Crystal record: Pt2GeSi (Pmc21)

The starting structure is that of NiSi (Pnma), with half of the Si replaced by Ge and Ni replaced by Pt in one ordered arrangement.

PBE: plane-wave DFT, gave the structure
PET-MAD-S 1.6: machine-learned potential, relaxed for itself

Computing times, on virtual CPUs of a shared Intel Xeon (Granite Rapids) server
Method | k-points | One run
PBE | 11×7×7 | 3.5 min on 1 CPU
r2SCAN | 11×7×7 | 3.2 min on 1 CPU
PET-MAD-S 1.6 | n/a | under 1 s on 1 CPU
One run is the wall time to compute the 8-atom cell from scratch, at fixed geometry with those k-points, plus any analysis of its bands, orbitals and charges, which differs between methods.

The density of states is a broadened average over interpolated bands, and can be 20% or more from the value at the Fermi level itself.

Property | PBE | PET-MAD-S 1.6
Formation energy (eV/atom) | −0.552 | −0.566
Volume per atom (Å³) | 16.16 | 15.81
Density of states within 0.4 eV of E_F (states/eV per atom) | 0.27 | n/a

It has no band gap in PBE.

At 0 K, PET-MAD-S 1.6 finds it unstable, with imaginary vibration at the zone centre (down to 32i cm⁻¹).

data_Pt2GeSi
_symmetry_space_group_name_H-M 'Pmc21'
_symmetry_Int_Tables_number 26
_cell_length_a 3.7
_cell_length_b 6.083
_cell_length_c 5.744
_cell_angle_alpha 90
_cell_angle_beta 90
_cell_angle_gamma 90
loop_
_atom_site_label
_atom_site_fract_x
_atom_site_fract_y
_atom_site_fract_z
Si1 0 0.3359 0.1834
Ge1 0.5 0.1603 0.8174
Pt1 0.5 0.5467 0.0072
Pt2 0 0.069 0.4921